Relaxed structures: TiCu3S4

One point defect at a time was put into TiCu3S4: S vacancy; S-on-Ti antisite; Cu vacancy (site 1 of 2). The perfect cell has 32 atoms. Its lattice was held, and the atoms relaxed.

A neutral S vacancy in TiCu3S4 (I-42m), 32-atom cell, relaxed in r2SCAN:
31
Lattice="5.2709 5.2709 0 -5.2709 5.2709 0 0 5.2709 10.5907" pbc="T T T"
Cu -0.076 5.347 0.102
S -4.027 6.601 1.274
S -1.33 9.298 1.274
S -1.313 3.875 1.377
S 1.396 6.584 1.377
Cu -2.26 5.682 2.203
Cu -0.411 7.531 2.203
Cu 0.025 2.608 2.703
Cu 2.663 5.246 2.703
S 1.289 3.981 3.981
S 4.22 6.322 3.991
S -1.382 6.653 4.028
Ti -0.022 5.292 5.283
Cu -2.706 7.976 5.35
Ti 0.154 10.388 5.469
Cu 3.284 7.258 5.786
S 1.258 6.695 6.571
S 3.846 9.284 6.571
S -1.364 9.28 6.678
S 1.262 11.905 6.678
Cu -2.708 10.654 7.932
Cu -0.112 13.25 7.932
Cu -0.006 7.984 7.972
Cu 2.558 10.548 7.972
S -1.373 6.644 9.217
S -3.985 9.256 9.212
S 1.252 9.29 9.332
S -1.347 11.889 9.275
Cu -0.037 5.308 10.484
Ti -2.675 7.946 10.572
Ti 2.6 7.942 10.581

A neutral S vacancy in TiCu3S4 (I-42m), 32-atom cell, relaxed in PBEsol:
31
Lattice="5.2103 5.2103 0 -5.2103 5.2103 0 0 5.2103 10.5334" pbc="T T T"
Cu -0.107 5.317 0.153
S -4.017 6.538 1.252
S -1.328 9.227 1.252
S -1.266 3.78 1.394
S 1.43 6.476 1.394
Cu -2.218 5.621 2.081
Cu -0.411 7.429 2.081
Cu 0.023 2.529 2.763
Cu 2.681 5.187 2.763
S -1.37 6.58 3.938
S 1.272 3.938 3.984
S -0.897 11.317 4.033
Ti -0.049 5.259 5.253
Cu -2.648 7.858 5.304
Ti 0.293 10.128 5.566
Cu 3.468 6.953 5.949
S 1.255 6.714 6.459
S 3.706 9.166 6.459
S -1.418 9.21 6.669
S 1.211 11.839 6.669
Cu 0.001 7.948 7.888
Cu 2.473 10.42 7.888
Cu -2.751 10.603 7.879
Cu -0.183 13.172 7.879
S -1.388 6.598 9.095
S -3.977 9.187 9.148
S -1.328 11.748 9.211
S 1.203 9.217 9.303
Cu -0.089 5.299 10.394
Ti -2.66 7.87 10.511
Ti 2.566 7.855 10.516

A neutral S-on-Ti antisite in TiCu3S4 (I-42m), 32-atom cell, relaxed in r2SCAN:
32
Lattice="5.2709 5.2709 0 -5.2709 5.2709 0 0 5.2709 10.5907" pbc="T T T"
Ti -2.624 2.641 0.012
Ti 2.61 2.641 0.011
Cu -0.02 5.21 0.025
S 1.34 6.533 1.309
S -1.304 9.222 1.306
S -1.27 3.879 1.393
S -3.952 6.579 1.36
Cu 2.591 5.167 2.623
Cu 0.037 7.877 2.597
Cu -2.617 5.231 2.651
Cu -0.013 2.51 2.753
S 1.447 9.066 3.794
S 1.252 3.951 4.007
S 3.877 6.457 4.049
S -1.353 6.646 3.962
Ti -0.085 5.276 5.306
Cu -2.697 7.908 5.342
Cu 2.574 7.914 5.271
S -0.238 10.548 5.308
S 1.252 6.6 6.605
S -1.394 9.366 6.564
S 3.918 9.177 6.65
S 1.444 12.027 6.816
Cu -0.013 8.041 7.859
Cu 2.653 10.592 7.96
Cu -2.681 10.655 7.991
Cu 0.036 13.216 8.017
S -1.272 6.673 9.219
S 1.319 9.243 9.251
S -3.931 9.289 9.305
S -1.305 11.871 9.308
Cu -0.022 5.343 10.587

A neutral S-on-Ti antisite in TiCu3S4 (I-42m), 32-atom cell, relaxed in PBEsol:
32
Lattice="5.2103 5.2103 0 -5.2103 5.2103 0 0 5.2103 10.5334" pbc="T T T"
Ti -2.596 2.609 0.009
Ti 2.577 2.61 0.011
Cu -0.018 5.136 0.038
S 1.316 6.456 1.317
S -1.28 9.137 1.289
S -1.265 3.844 1.406
S -3.918 6.503 1.365
Cu 2.584 5.127 2.618
Cu -2.6 5.183 2.649
Cu 0.015 7.798 2.571
Cu -0.011 2.502 2.746
S 1.39 8.984 3.807
S -1.346 6.582 3.932
S 1.255 3.917 3.982
S 3.848 6.409 4.012
Cu 2.554 7.817 5.244
Ti -0.094 5.215 5.278
Cu -2.657 7.825 5.312
S -0.167 10.426 5.276
S -1.361 9.233 6.543
S 1.254 6.514 6.572
S 3.865 9.059 6.624
S 1.392 11.867 6.75
Cu -0.01 7.929 7.809
Cu -2.625 10.514 7.936
Cu 2.61 10.458 7.907
Cu 0.016 13.053 7.984
S -1.263 6.586 9.149
S 1.292 9.137 9.191
S -3.894 9.186 9.237
S -1.28 11.713 9.266
Cu -0.017 5.294 10.518

A neutral Cu vacancy (site 1 of 2) in TiCu3S4 (I-42m), 32-atom cell, relaxed in r2SCAN:
{"group": "I-4m2", "cell": {"a": 7.454, "c": 21.181}, "sites": [["Cu", "2b", 0, 0, 0.5], ["Cu", "2c", 0, 0.5, 0.25], ["Cu", "2d", 0, 0.5, 0.75], ["Cu", "16j", 0.2459, 0.2506, 0.1237], ["S", "8i", 0, 0.2482, 0.5632], ["S", "8i", 0, 0.2487, 0.3123], ["S", "8i", 0, 0.2517, 0.8132], ["S", "8i", 0, 0.2533, 0.0624], ["Ti", "4e", 0, 0, 0.2487], ["Ti", "4f", 0, 0.5, 0.0009]]}

A neutral Cu vacancy (site 1 of 2) in TiCu3S4 (I-42m), 32-atom cell, relaxed in PBEsol:
{"group": "I-4m2", "cell": {"a": 7.368, "c": 21.067}, "sites": [["Cu", "2b", 0, 0, 0.5], ["Cu", "2c", 0, 0.5, 0.25], ["Cu", "2d", 0, 0.5, 0.75], ["Cu", "16j", 0.2451, 0.2503, 0.1237], ["S", "8i", 0, 0.2469, 0.5636], ["S", "8i", 0, 0.2497, 0.0618], ["S", "8i", 0, 0.2502, 0.3129], ["S", "8i", 0, 0.2531, 0.8136], ["Ti", "4e", 0, 0, 0.2488], ["Ti", "4f", 0, 0.5, 0.0007]]}
